Relaxed structures: Ga2Al3N5

In Ga2Al3N5, one Al atom in 21 (site 1 of 3) was replaced by Si, Zn or Ge. All runs used one cell of 70 atoms, in which the atoms and the lattice relaxed.

Si substituting for Al (site 1 of 3) in Ga2Al3N5 (R3m), 1 in 21, relaxed in r2SCAN:
{"group": "R3", "cell": {"a": 8.267, "c": 38.261}, "sites": [["Al", "3a", 0, 0, 0.0848], ["Al", "3a", 0, 0, 0.6864], ["Al", "9b", 0.0463, 0.8084, 0.5526], ["Al", "9b", 0.0469, 0.809, 0.3529], ["Al", "9b", 0.0479, 0.8094, 0.7515], ["Al", "9b", 0.1422, 0.4287, 0.085], ["Al", "9b", 0.1425, 0.4282, 0.6862], ["Al", "9b", 0.146, 0.4289, 0.8859], ["Ga", "3a", 0, 0, 0.2863], ["Ga", "3a", 0, 0, 0.4854], ["Ga", "9b", 0.0477, 0.8083, 0.9526], ["Ga", "9b", 0.0486, 0.8106, 0.152], ["Ga", "9b", 0.1431, 0.4284, 0.2864], ["Ga", "9b", 0.1445, 0.4306, 0.4851], ["N", "3a", 0, 0, 0.1342], ["N", "3a", 0, 0, 0.3372], ["N", "3a", 0, 0, 0.5367], ["N", "3a", 0, 0, 0.7359], ["N", "3a", 0, 0, 0.932], ["N", "9b", 0.0467, 0.8089, 0.4025], ["N", "9b", 0.0473, 0.8105, 0.0034], ["N", "9b", 0.0477, 0.809, 0.801], ["N", "9b", 0.0484, 0.8102, 0.6015], ["N", "9b", 0.0508, 0.8113, 0.2032], ["N", "9b", 0.1412, 0.4287, 0.1346], ["N", "9b", 0.1427, 0.4286, 0.7357], ["N", "9b", 0.1428, 0.4283, 0.9348], ["N", "9b", 0.1433, 0.4284, 0.3372], ["N", "9b", 0.1538, 0.4427, 0.5376], ["Si", "3a", 0, 0, 0.8857]]}

Si substituting for Al (site 1 of 3) in Ga2Al3N5 (R3m), 1 in 21, relaxed in PBEsol:
{"group": "R3", "cell": {"a": 8.273, "c": 38.31}, "sites": [["Al", "3a", 0, 0, 0.0849], ["Al", "3a", 0, 0, 0.6863], ["Al", "9b", 0.0465, 0.8085, 0.5526], ["Al", "9b", 0.0469, 0.809, 0.3529], ["Al", "9b", 0.0479, 0.8094, 0.7516], ["Al", "9b", 0.1422, 0.4288, 0.0851], ["Al", "9b", 0.1425, 0.4283, 0.6862], ["Al", "9b", 0.1459, 0.4286, 0.8859], ["Ga", "3a", 0, 0, 0.2863], ["Ga", "3a", 0, 0, 0.4855], ["Ga", "9b", 0.0477, 0.8084, 0.9526], ["Ga", "9b", 0.0486, 0.8107, 0.152], ["Ga", "9b", 0.1431, 0.4284, 0.2863], ["Ga", "9b", 0.1445, 0.4306, 0.4852], ["N", "3a", 0, 0, 0.1343], ["N", "3a", 0, 0, 0.3371], ["N", "3a", 0, 0, 0.5366], ["N", "3a", 0, 0, 0.7359], ["N", "3a", 0, 0, 0.932], ["N", "9b", 0.0466, 0.8089, 0.4025], ["N", "9b", 0.0473, 0.8105, 0.0033], ["N", "9b", 0.0477, 0.809, 0.8011], ["N", "9b", 0.0482, 0.8101, 0.6015], ["N", "9b", 0.051, 0.8114, 0.2032], ["N", "9b", 0.1412, 0.4287, 0.1347], ["N", "9b", 0.1427, 0.4286, 0.7357], ["N", "9b", 0.1428, 0.4283, 0.9348], ["N", "9b", 0.1433, 0.4284, 0.3371], ["N", "9b", 0.154, 0.4429, 0.5376], ["Si", "3a", 0, 0, 0.8858]]}

Zn substituting for Al (site 1 of 3) in Ga2Al3N5 (R3m), 1 in 21, spin-polarized, relaxed in r2SCAN:
{"group": "R3", "cell": {"a": 8.284, "c": 38.354}, "sites": [["Al", "3a", 0, 0, 0.0851], ["Al", "3a", 0, 0, 0.6862], ["Al", "9b", 0.047, 0.8093, 0.5521], ["Al", "9b", 0.0475, 0.8096, 0.7517], ["Al", "9b", 0.0482, 0.81, 0.3529], ["Al", "9b", 0.1421, 0.4292, 0.8855], ["Al", "9b", 0.1428, 0.4283, 0.6863], ["Al", "9b", 0.1432, 0.4285, 0.085], ["Ga", "3a", 0, 0, 0.2861], ["Ga", "3a", 0, 0, 0.4857], ["Ga", "9b", 0.047, 0.809, 0.1524], ["Ga", "9b", 0.048, 0.8084, 0.9529], ["Ga", "9b", 0.1423, 0.4278, 0.4857], ["Ga", "9b", 0.1425, 0.4288, 0.2861], ["N", "3a", 0, 0, 0.1343], ["N", "3a", 0, 0, 0.3372], ["N", "3a", 0, 0, 0.5366], ["N", "3a", 0, 0, 0.7357], ["N", "3a", 0, 0, 0.9376], ["N", "9b", 0.0455, 0.8084, 0.2033], ["N", "9b", 0.047, 0.8092, 0.6015], ["N", "9b", 0.0477, 0.81, 0.8009], ["N", "9b", 0.0479, 0.8091, 0.0041], ["N", "9b", 0.048, 0.8097, 0.4023], ["N", "9b", 0.1322, 0.415, 0.5358], ["N", "9b", 0.1427, 0.4288, 0.9349], ["N", "9b", 0.1428, 0.4288, 0.3371], ["N", "9b", 0.143, 0.4287, 0.7357], ["N", "9b", 0.1442, 0.4284, 0.134], ["Zn", "3a", 0, 0, 0.8851]]}

Zn substituting for Al (site 1 of 3) in Ga2Al3N5 (R3m), 1 in 21, spin-polarized, relaxed in PBEsol:
{"group": "R3", "cell": {"a": 8.289, "c": 38.377}, "sites": [["Al", "3a", 0, 0, 0.5433], ["Al", "3a", 0, 0, 0.9422], ["Al", "9b", 0.047, 0.809, 0.4093], ["Al", "9b", 0.0476, 0.8096, 0.6088], ["Al", "9b", 0.0484, 0.8102, 0.2101], ["Al", "9b", 0.1418, 0.4287, 0.7427], ["Al", "9b", 0.1432, 0.4288, 0.5434], ["Al", "9b", 0.1434, 0.4284, 0.9421], ["Ga", "3a", 0, 0, 0.1433], ["Ga", "3a", 0, 0, 0.3429], ["Ga", "9b", 0.0471, 0.8091, 0.0096], ["Ga", "9b", 0.0479, 0.8092, 0.8101], ["Ga", "9b", 0.1422, 0.4277, 0.3428], ["Ga", "9b", 0.1422, 0.4288, 0.1432], ["N", "3a", 0, 0, 0.1943], ["N", "3a", 0, 0, 0.3937], ["N", "3a", 0, 0, 0.5928], ["N", "3a", 0, 0, 0.7944], ["N", "3a", 0, 0, 0.9915], ["N", "9b", 0.0456, 0.8086, 0.0605], ["N", "9b", 0.0468, 0.8088, 0.4587], ["N", "9b", 0.0476, 0.8099, 0.658], ["N", "9b", 0.048, 0.8087, 0.8613], ["N", "9b", 0.0484, 0.81, 0.2595], ["N", "9b", 0.1328, 0.4156, 0.3928], ["N", "9b", 0.1425, 0.4288, 0.1943], ["N", "9b", 0.1429, 0.4288, 0.792], ["N", "9b", 0.143, 0.4286, 0.5929], ["N", "9b", 0.1444, 0.4285, 0.9912], ["Zn", "3a", 0, 0, 0.7425]]}

Ge substituting for Al (site 1 of 3) in Ga2Al3N5 (R3m), 1 in 21, relaxed in r2SCAN:
{"group": "R3", "cell": {"a": 8.283, "c": 38.319}, "sites": [["Al", "3a", 0, 0, 0.3706], ["Al", "3a", 0, 0, 0.972], ["Al", "9b", 0.0445, 0.8088, 0.8383], ["Al", "9b", 0.0476, 0.8095, 0.6387], ["Al", "9b", 0.0478, 0.8094, 0.0372], ["Al", "9b", 0.1425, 0.4282, 0.972], ["Al", "9b", 0.1429, 0.4287, 0.3707], ["Al", "9b", 0.1458, 0.4314, 0.1716], ["Ga", "3a", 0, 0, 0.5721], ["Ga", "3a", 0, 0, 0.771], ["Ga", "9b", 0.0478, 0.8101, 0.4377], ["Ga", "9b", 0.0482, 0.8068, 0.2388], ["Ga", "9b", 0.1429, 0.4287, 0.572], ["Ga", "9b", 0.143, 0.4287, 0.7704], ["Ge", "3a", 0, 0, 0.1715], ["N", "3a", 0, 0, 0.0215], ["N", "3a", 0, 0, 0.2204], ["N", "3a", 0, 0, 0.4199], ["N", "3a", 0, 0, 0.6229], ["N", "3a", 0, 0, 0.8222], ["N", "9b", 0.0474, 0.8094, 0.6882], ["N", "9b", 0.0475, 0.81, 0.2895], ["N", "9b", 0.0477, 0.8093, 0.0867], ["N", "9b", 0.0479, 0.8097, 0.8872], ["N", "9b", 0.0485, 0.8097, 0.489], ["N", "9b", 0.1427, 0.4284, 0.2205], ["N", "9b", 0.1427, 0.4286, 0.4201], ["N", "9b", 0.1427, 0.4286, 0.0215], ["N", "9b", 0.143, 0.4285, 0.6229], ["N", "9b", 0.1441, 0.4303, 0.8225]]}
